Relaxed structures: K3RbGe2As4

In K3RbGe2As4, a fraction x of the Ge atoms was replaced by Sn. Every composition used one cell of 10 atoms with 2 of these sites, and the atoms and the lattice relaxed.

K3RbGe2As4 (Cm), relaxed in vdW-DF2 (VASP):
{"group": "Cm", "cell": {"a": 15.558, "b": 6.871, "c": 7.247, "beta": 117.51}, "sites": [["As", "2a", 0.1038, 0, 0.28], ["As", "2a", 0.1056, 0.5, 0.9352], ["As", "2a", 0.3905, 0, 0.058], ["As", "2a", 0.3989, 0.5, 0.7205], ["Ge", "4b", 0.4997, 0.25, 0.9998], ["K", "2a", 0.1416, 0, 0.8071], ["K", "2a", 0.3576, 0, 0.5197], ["K", "2a", 0.3581, 0.5, 0.1939], ["Rb", "2a", 0.1445, 0.5, 0.486]]}

K3RbSnGeAs4 (P1), relaxed in PBEsol (our DFT code):
10
Lattice="4.3276 -3.4137 6.2963 -4.3061 -3.3544 -6.2797 7.598 3.3596 -0.0367" pbc="T T T"
As 3.937 -0.087 -4.52
K -0.582 -3.322 -3.024
K 2.798 -0.065 -1.228
As 1.857 -3.259 -0.422
Sn 0.011 -5.07 0.002
Ge 7.603 1.673 -0.025
As 5.736 0.092 0.369
K 4.815 -3.467 1.214
Rb 8.21 -0.001 3.031
As 3.714 -3.536 4.502

K3RbSnGeAs4 (P1), relaxed in r2SCAN (our DFT code):
10
Lattice="4.3654 -3.4229 6.358 -4.345 -3.3651 -6.3412 7.6721 3.3709 -0.0412" pbc="T T T"
As 3.956 -0.086 -4.585
K -0.597 -3.336 -3.052
K 2.832 -0.061 -1.234
As 1.85 -3.269 -0.435
Sn 0.009 -5.084 0.002
Ge 7.676 1.68 -0.032
As 5.812 0.094 0.377
K 4.855 -3.473 1.216
Rb 8.296 -0.007 3.067
As 3.773 -3.543 4.556

K3RbSnGeAs4 (P1), relaxed in vdW-DF2 (VASP):
10
Lattice="4.4415 -3.5798 6.4831 -4.417 -3.5119 -6.4645 7.8077 3.5177 -0.0476" pbc="T T T"
As 4.057 -0.081 -4.636
K -0.589 -3.471 -3.14
K 2.889 -0.079 -1.297
As 1.93 -3.416 -0.438
Sn 0.01 -5.312 0
Ge 7.811 1.752 -0.032
As 5.86 0.091 0.381
K 4.934 -3.64 1.269
Rb 8.434 -0.008 3.14
As 3.824 -3.706 4.607

K3RbSn2As4 (Cm), relaxed in HSE06 (our DFT code):
{"group": "Cm", "cell": {"a": 15.487, "b": 6.96, "c": 7.381, "beta": 118.39}, "sites": [["As", "2a", 0.1029, 0, 0.2919], ["As", "2a", 0.1063, 0.5, 0.9261], ["As", "2a", 0.3906, 0, 0.0697], ["As", "2a", 0.3998, 0.5, 0.7073], ["K", "2a", 0.1428, 0, 0.8012], ["K", "2a", 0.3555, 0, 0.5131], ["K", "2a", 0.3569, 0.5, 0.1998], ["Rb", "2a", 0.146, 0.5, 0.4912], ["Sn", "4b", 0.4996, 0.25, 0.9999]]}

K3RbSn2As4 (Cm), relaxed in PBEsol (our DFT code):
{"group": "Cm", "cell": {"a": 15.339, "b": 6.908, "c": 7.264, "beta": 118.2}, "sites": [["As", "2a", 0.1055, 0, 0.2971], ["As", "2a", 0.1086, 0.5, 0.926], ["As", "2a", 0.3883, 0, 0.0698], ["As", "2a", 0.3972, 0.5, 0.7026], ["K", "2a", 0.1422, 0, 0.8028], ["K", "2a", 0.3561, 0, 0.515], ["K", "2a", 0.3573, 0.5, 0.1977], ["Rb", "2a", 0.1454, 0.5, 0.4889], ["Sn", "4b", 0.4997, 0.25, 0]]}

K3RbSn2As4 (Cm), relaxed in r2SCAN (our DFT code):
{"group": "Cm", "cell": {"a": 15.497, "b": 6.931, "c": 7.329, "beta": 118.17}, "sites": [["As", "2a", 0.1038, 0, 0.2942], ["As", "2a", 0.1072, 0.5, 0.9259], ["As", "2a", 0.3896, 0, 0.07], ["As", "2a", 0.3989, 0.5, 0.7047], ["K", "2a", 0.1429, 0, 0.8041], ["K", "2a", 0.3554, 0, 0.5149], ["K", "2a", 0.3566, 0.5, 0.1965], ["Rb", "2a", 0.1464, 0.5, 0.4902], ["Sn", "4b", 0.4996, 0.25, 0.9998]]}
